Relaxed structures: Sr2Pt4SnGeSi2

Hydrostatic pressure was applied to Sr2Pt4SnGeSi2. The atoms and the lattice relaxed at each pressure.

Sr2Pt4SnGeSi2 (P-4m2), unstable to distortion according to a learned potential, relaxed in r2SCAN (VASP):
{"group": "P-4m2", "cell": {"a": 4.387, "c": 10.269}, "sites": [["Ge", "1c", 0.5, 0.5, 0.5], ["Pt", "1a", 0, 0, 0], ["Pt", "1b", 0.5, 0.5, 0], ["Pt", "2g", 0, 0.5, 0.6511], ["Si", "2g", 0, 0.5, 0.8847], ["Sn", "1d", 0, 0, 0.5], ["Sr", "2g", 0, 0.5, 0.2434]]}

Sr2Pt4SnGeSi2 (P-4m2), unstable to distortion according to a learned potential, relaxed in PBEsol (VASP):
{"group": "P-4m2", "cell": {"a": 4.351, "c": 10.247}, "sites": [["Ge", "1c", 0.5, 0.5, 0.5], ["Pt", "1a", 0, 0, 0], ["Pt", "1b", 0.5, 0.5, 0], ["Pt", "2g", 0, 0.5, 0.6511], ["Si", "2g", 0, 0.5, 0.8838], ["Sn", "1d", 0, 0, 0.5], ["Sr", "2g", 0, 0.5, 0.2433]]}

Sr2Pt4SnGeSi2 (P-4m2), at 4 GPa, relaxed in r2SCAN (VASP):
{"group": "P-4m2", "cell": {"a": 4.336, "c": 10.186}, "sites": [["Ge", "1c", 0.5, 0.5, 0.5], ["Pt", "1a", 0, 0, 0], ["Pt", "1b", 0.5, 0.5, 0], ["Pt", "2g", 0, 0.5, 0.6508], ["Si", "2g", 0, 0.5, 0.8836], ["Sn", "1d", 0, 0, 0.5], ["Sr", "2g", 0, 0.5, 0.2439]]}

Sr2Pt4SnGeSi2 (P-4m2), at 4 GPa, relaxed in PBEsol (VASP):
{"group": "P-4m2", "cell": {"a": 4.298, "c": 10.176}, "sites": [["Ge", "1c", 0.5, 0.5, 0.5], ["Pt", "1a", 0, 0, 0], ["Pt", "1b", 0.5, 0.5, 0], ["Pt", "2g", 0, 0.5, 0.6509], ["Si", "2g", 0, 0.5, 0.8826], ["Sn", "1d", 0, 0, 0.5], ["Sr", "2g", 0, 0.5, 0.2438]]}

Sr2Pt4SnGeSi2 (P-4m2), at 8 GPa, relaxed in r2SCAN (VASP):
{"group": "P-4m2", "cell": {"a": 4.289, "c": 10.126}, "sites": [["Ge", "1c", 0.5, 0.5, 0.5], ["Pt", "1a", 0, 0, 0], ["Pt", "1b", 0.5, 0.5, 0], ["Pt", "2g", 0, 0.5, 0.6506], ["Si", "2g", 0, 0.5, 0.8825], ["Sn", "1d", 0, 0, 0.5], ["Sr", "2g", 0, 0.5, 0.2442]]}

Sr2Pt4SnGeSi2 (P-4m2), at 8 GPa, relaxed in PBEsol (VASP):
{"group": "P-4m2", "cell": {"a": 4.252, "c": 10.119}, "sites": [["Ge", "1c", 0.5, 0.5, 0.5], ["Pt", "1a", 0, 0, 0], ["Pt", "1b", 0.5, 0.5, 0], ["Pt", "2g", 0, 0.5, 0.6508], ["Si", "2g", 0, 0.5, 0.8815], ["Sn", "1d", 0, 0, 0.5], ["Sr", "2g", 0, 0.5, 0.2442]]}

Sr2Pt4SnGeSi2 (P-4m2), at 16 GPa, relaxed in r2SCAN (VASP):
{"group": "P-4m2", "cell": {"a": 4.209, "c": 10.034}, "sites": [["Ge", "1c", 0.5, 0.5, 0.5], ["Pt", "1a", 0, 0, 0], ["Pt", "1b", 0.5, 0.5, 0], ["Pt", "2g", 0, 0.5, 0.6509], ["Si", "2g", 0, 0.5, 0.8808], ["Sn", "1d", 0, 0, 0.5], ["Sr", "2g", 0, 0.5, 0.2446]]}

Sr2Pt4SnGeSi2 (P-4m2), at 16 GPa, relaxed in PBEsol (VASP):
{"group": "P-4m2", "cell": {"a": 4.172, "c": 10.035}, "sites": [["Ge", "1c", 0.5, 0.5, 0.5], ["Pt", "1a", 0, 0, 0], ["Pt", "1b", 0.5, 0.5, 0], ["Pt", "2g", 0, 0.5, 0.651], ["Si", "2g", 0, 0.5, 0.8797], ["Sn", "1d", 0, 0, 0.5], ["Sr", "2g", 0, 0.5, 0.2446]]}
